Trigonal Zr2Ru3Ni from first principles

This crystal was derived from Zr2Fe3Ni (R-3m) by replacing Fe by Ru.

How was it computed?
We optimised the atoms and lattice with plane-wave r2SCAN in our DFT code, keeping the symmetry. For comparison we relaxed it with the hybrid HSE06 (our DFT code), the machine-learned potential SevenNet-l3i5 and rVV10 (our DFT code).

Computing times, on virtual CPUs of a shared AMD EPYC server
Method | k-points | One run
r2SCAN (our DFT code) | 10×10×10 | 80 s on 1 CPU
r2SCAN (VASP) | 10×10×10 | not given
rVV10 (our DFT code) | 10×10×10 | 30 s on 1 CPU
r2SCAN+rVV10 (our DFT code) | 10×10×10 | 42 s on 1 CPU
HSE06 (our DFT code) | 8×8×8 | 1.9 min on 6 CPUs
SevenNet-l3i5 | n/a | under 1 s on 1 CPU
One run is the wall time to compute the 6-atom cell from scratch, at fixed geometry with those k-points, plus any analysis of its bands, orbitals and charges, which differs between methods.

The properties listed below are for a state with no moment on Ni. HSE06 tends to make a metal's bands too wide and its moments too large, so a GGA is often nearer to measurement. The density of states is a broadened average over interpolated bands, and can be 20% or more from the value at the Fermi level itself.

Where are the atoms?
The crystal is trigonal (R-3m). Its primitive cell in extended XYZ format, in Å:
6
Lattice="2.5758 1.4871 4.0978 -2.5758 1.4871 4.0978 0 -2.9743 4.0978" pbc="T T T"
Ru 0 -1.487 2.049
Ru 1.288 0.744 2.049
Ru -1.288 0.744 2.049
Ni 0 0 0
Zr 0 0 4.61
Zr 0 0 7.683

What does the calculation predict?
Formation energy (eV/atom): r2SCAN gives −0.398, HSE06 gives −0.397, SevenNet-l3i5 gives −0.409, rVV10 gives −0.373
Volume per atom (Å³): r2SCAN gives 15.70, HSE06 gives 15.50, SevenNet-l3i5 gives 16.02, rVV10 gives 16.29
Bulk modulus (GPa): SevenNet-l3i5 gives 189
Density of states at E_F (states/eV per atom): r2SCAN gives 1.06, HSE06 gives 0.68, rVV10 gives 1.18

It has no band gap in r2SCAN. It has none in HSE06 either.

What is known of its stability?
At 0 K, SevenNet-l3i5 finds no imaginary vibration in a supercell of 48 atoms.